K8SnSi3O12 (Pm)

K8SnSi3O12 was modelled from K2SnO3 (Pnma) by replacing 75% of the Sn by Si in an ordered pattern.

Method
We optimised the atoms and lattice with plane-wave PBEsol in VASP, keeping the symmetry. We then ran the hybrid HSE06@PBE (GPAW) on the result. For comparison we relaxed it with the machine-learned potential SevenNet-0+D3(BJ).

Computing times, on virtual CPUs of a shared Intel Xeon server
Method | k-points | One run
PBEsol (VASP) | 4×3×2 | not given
r2SCAN (VASP) | 4×3×2 | not given
HSE06@PBE (GPAW) | 2×2×1 | 2.3 min on 6 CPUs
SevenNet-0+D3(BJ) | n/a | under 1 s on 1 CPU
One run is the wall time to compute the 24-atom cell from scratch, at fixed geometry with those k-points, plus any analysis of its bands, orbitals and charges, which differs between methods.

A machine-learned potential finds that this structure, once disturbed, distorts and gains at least 55 meV per atom.

Structure
The crystal is monoclinic, Pm (No. 6), with a = 5.192 Å, b = 9.872 Å, c = 6.963 Å, β = 90.2°. Its sites are O 2c (0.003, 0.384, 0.245), 2c (0.503, 0.384, 0.245), 2c (0.525, 0.126, 0.752), 2c (0.980, 0.125, 0.728), 1a (0.720, 0, 0.430), 1b (0.254, 1/2, 0.556), 1b (0.752, 1/2, 0.934), 1a (0.217, 0, 0.120); K 2c (0.755, 0.161, 0.117), 2c (0.252, 0.345, 0.890), 2c (0.259, 0.165, 0.405), 2c (0.751, 0.345, 0.600); Si 1b (0.253, 1/2, 0.320), 1b (0.753, 1/2, 0.170), 1a (0.747, 0, 0.663); Sn 1a (0.246, 0, 0.844).

Stability
At 0 K, SevenNet-0+D3(BJ) finds it unstable, with imaginary vibration at the zone centre (down to 49i cm⁻¹). r2SCAN in the program VASP relaxes the crystal into a higher symmetry, or very nearly so.

Properties
Band gap (eV): PBEsol gives 3.04, HSE06@PBE gives 4.76
Formation energy (eV/atom): PBEsol gives −2.126, SevenNet-0+D3(BJ) gives −2.195
Volume per atom (Å³): PBEsol gives 14.87, SevenNet-0+D3(BJ) gives 14.94
Harmonic-mean electron mass (m_e): PBEsol gives 0.493

In PBEsol the gap is direct; the valence edge is mainly O p; the conduction edge is mainly O s, O p and Sn s.